Relaxed structures: PtP2

One point defect at a time was put into PtP2: P vacancy; Pt vacancy; H interstitial. The perfect cell has 24 atoms. Its lattice was held, and the atoms relaxed.

A neutral P vacancy in PtP2 (Pa-3), 24-atom cell, spin-polarized, relaxed in r2SCAN (VASP):
{"group": "R3", "cell": {"a": 8.092, "c": 19.822}, "sites": [["P", "3a", 0, 0, 0.3046], ["P", "3a", 0, 0, 0.6947], ["P", "3a", 0, 0, 0.8058], ["P", "9b", 0.0177, 0.2606, 0.5645], ["P", "9b", 0.0204, 0.2573, 0.0666], ["P", "9b", 0.0941, 0.6868, 0.102], ["P", "9b", 0.0954, 0.6886, 0.6012], ["Pt", "3a", 0, 0, 0.0002], ["Pt", "3a", 0, 0, 0.5002], ["Pt", "9b", 0.0012, 0.5004, 0.9997], ["Pt", "9b", 0.0078, 0.5049, 0.4991]]}

A neutral Pt vacancy in PtP2 (Pa-3), 24-atom cell, relaxed in r2SCAN (VASP):
{"group": "R-3", "cell": {"a": 8.092, "c": 19.822}, "sites": [["P", "6c", 0, 0, 0.1954], ["P", "6c", 0, 0, 0.3047], ["P", "18f", 0.0189, 0.2554, 0.0628], ["P", "18f", 0.0237, 0.2631, 0.5655], ["Pt", "3b", 0, 0, 0.5], ["Pt", "9d", 0, 0.5, 0.5], ["Pt", "9e", 0, 0.5, 0]]}

A neutral H interstitial in PtP2 (Pa-3), 24-atom cell, relaxed in r2SCAN (VASP):
25
Lattice="5.722 0 5.722 0 5.722 5.722 0 -5.722 5.722" pbc="T T T"
P 0.511 -0.605 2.175
Pt 2.659 -0.025 2.763
P 2.189 0.644 5.021
P 0.617 -2.188 5.056
P 0.62 3.508 5.051
P 3.467 -0.597 6.263
P 2.194 -3.476 7.891
P 0.655 -0.634 7.868
P 2.259 2.266 7.886
Pt 2.868 0.017 8.519
Pt 0.026 2.923 8.529
P 3.476 -2.232 9.143
P 5.05 0.677 9.18
P 3.46 3.541 9.161
P 2.258 0.648 10.771
Pt 2.853 -2.846 11.374
Pt 0.016 0.024 11.42
Pt 5.69 0.036 11.41
Pt 2.842 2.89 11.392
P 5.082 -3.458 12.028
P 3.454 -0.63 12.042
P 5.076 2.266 12.031
Pt 5.696 -2.818 14.262
H 4.111 0.703 14.71
P 5.53 0.747 14.97

A neutral H interstitial in PtP2 (Pa-3), 24-atom cell, relaxed in PBEsol (GPAW):
25
Lattice="5.7014 0 5.7014 0 5.7014 5.7014 0 -5.7014 5.7014" pbc="T T T"
P 0.521 -0.609 2.165
Pt 2.667 -0.025 2.756
P 0.621 -2.179 5.029
P 2.175 0.645 4.998
P 0.626 3.496 5.026
P 3.461 -0.604 6.248
P 0.656 -0.65 7.824
P 2.181 -3.471 7.854
P 2.246 2.249 7.851
Pt 2.854 0.013 8.488
Pt 0.028 2.913 8.495
H 4.058 -4.905 8.976
P 3.471 -2.217 9.114
P 3.458 3.532 9.135
P 5.026 0.68 9.155
P 2.242 0.648 10.725
Pt 2.844 -2.841 11.331
Pt 2.831 2.875 11.35
Pt 0.015 0.017 11.383
Pt 5.668 0.032 11.365
P 5.057 -3.458 11.991
P 3.452 -0.639 12.003
P 5.051 2.249 11.993
Pt 5.676 -2.815 14.21
P 5.512 0.742 14.921
